Trigonal AlFeO3 from first principles

This crystal was modelled from LaFeO3 (R-3c) by replacing La by Sc, then replacing Sc by Al.

Structure relaxed by r2SCAN in the program VASP. Also run on that structure: the hybrid HSE06 (VASP). Relaxed separately: PBEsol (VASP).

Computing times, on virtual CPUs of a shared Intel Xeon server
Method | k-points | One run
r2SCAN (VASP) | 8×8×8 | not given
PBEsol (VASP) | 8×8×8 | not given
rSCAN (VASP) | 8×8×8 | not given
HSE06 (VASP) | 4×4×4 | not given
PBEsol+DMFT (w2dynamics) | 10×10×10 | 5.6 min on 8 CPUs
One run is the wall time to compute the 10-atom cell from scratch, at fixed geometry with those k-points, plus any analysis of its bands, orbitals and charges, which differs between methods. DMFT's k-points and times are for primitive cells, which can have fewer atoms, and one run covers its bands and all the iterations of its loop.

A machine-learned potential finds that this structure, once disturbed, distorts and gains at least 141 meV per atom. Bulk AlFeO3 was computed with parallel spins. At its relaxed geometry under PBEsol, the lower of two antiparallel starts ends about 30 meV per magnetic atom higher, and no other order was tried. That test may not hold for r2SCAN, which finds much larger moments.

The crystal is trigonal, R-3c (No. 167, hexagonal axes), with a = 5.067 Å, c = 13.721 Å. Its sites are O 18e (0, 0.6577, 1/4); Fe 6b (0, 0, 0); Al 6a (0, 0, 1/4).

Property | r2SCAN | HSE06 | PBEsol
Band gap (eV) | 0.78 | 2.81 | 0.00
Formation energy (eV/atom) | −2.212 | n/a | n/a
Spin moment per atom (μB) | 1.00 | 1.00 | 0.20
Volume per atom (Å³) | 10.17 | n/a | n/a

In r2SCAN the valence edge is mainly O p and Fe d; the conduction edge is mainly Fe d. The force field rigid-ion Morse disagrees on the volume per atom, giving 9.40 Å³. Dynamical mean-field theory (PBEsol+DMFT in w2dynamics; U = 7.2 eV and J = 0.82 eV on Fe d; a static U of 8 eV on O p) describes the paramagnet at 600 K. Such results depend on U and J, and a gap is typically 0.6 eV off. The paramagnet is an insulator, whose states are 41% Fe d just below the gap and 97% just above. It has a gap of about 4.1 eV and unscreened d moments of up to 4.7 μB.

The measured lattice constant a is 4.91009 Å at 4 K (Luo et al., 2025; one of 2 reports), while r2SCAN gives 5.067 Å. The measured lattice constant c is 13.3901 Å at 4 K (Luo et al., 2025; one of 2 reports), while r2SCAN gives 13.721 Å. The measured volume per atom is 9.32 Å³ at 4 K (Luo et al., 2025; one of 2 reports), while r2SCAN gives 10.17 Å³.

At 0 K, the machine-learned potential PET-OMat-S finds it unstable, with imaginary vibration at the zone centre (down to 212i cm⁻¹).